Ag2Cu4Ir (Imm2)

This crystal was modelled from Ag2Cu4Al (Imm2; itself made from Cu by substitution) by replacing Al by Ir.

Method
We optimised the atoms and lattice with plane-wave r2SCAN in VASP, keeping the symmetry. For comparison we relaxed it with PBEsol (VASP), the machine-learned potential PET-OMAD-S and SOGGA (VASP).

Computing times, on virtual CPUs of a shared Intel Xeon server
Method | k-points | One run
r2SCAN (VASP) | 14×14×14 | 6.2 min on 16 CPUs
PBEsol (VASP) | 14×14×14 | 2.2 min on 8 CPUs
SOGGA (VASP) | 14×14×14 | 2.8 min on 8 CPUs
PET-OMAD-S | n/a | under 1 s on 1 CPU
One run is the wall time to compute the 7-atom cell from scratch, at fixed geometry with those k-points, plus any analysis of its bands, orbitals and charges, which differs between methods.

SOGGA is a GGA for solids, which keeps the gradient expansion to second order. The density of states is a broadened average over interpolated bands, and can be 20% or more from the value at the Fermi level itself.

Structure
data_Ag2Cu4Ir
_symmetry_space_group_name_H-M 'Imm2'
_symmetry_Int_Tables_number 44
_cell_length_a 2.654
_cell_length_b 3.742
_cell_length_c 19.244
_cell_angle_alpha 90
_cell_angle_beta 90
_cell_angle_gamma 90
loop_
_atom_site_label
_atom_site_fract_x
_atom_site_fract_y
_atom_site_fract_z
Ir1 0 0 0.7256
Cu1 0 0 0.4202
Cu2 0 0 0.8579
Cu3 0 0 0.2911
Cu4 0 0 0.5697
Ag1 0 0 0.9943
Ag2 0 0 0.1413

Properties
Property | Method and value
Formation energy (eV/atom) | r2SCAN gives 0.196, PBEsol gives 0.190, PET-OMAD-S gives 0.190, SOGGA gives 0.196
Volume per atom (Å³) | r2SCAN gives 13.65, PBEsol gives 13.36, PET-OMAD-S gives 13.34, SOGGA gives 13.20
Bulk modulus (GPa) | PET-OMAD-S gives 159
Density of states at E_F (states/eV per atom) | r2SCAN gives 0.53, PBEsol gives 0.56, SOGGA gives 0.56

It has no band gap in r2SCAN, and the states at the Fermi level are mainly Ir d and Cu d.

Stability
At 0 K, PET-OMAD-S finds no imaginary vibration in a supercell of 56 atoms. In r2SCAN it is unstable against its elements.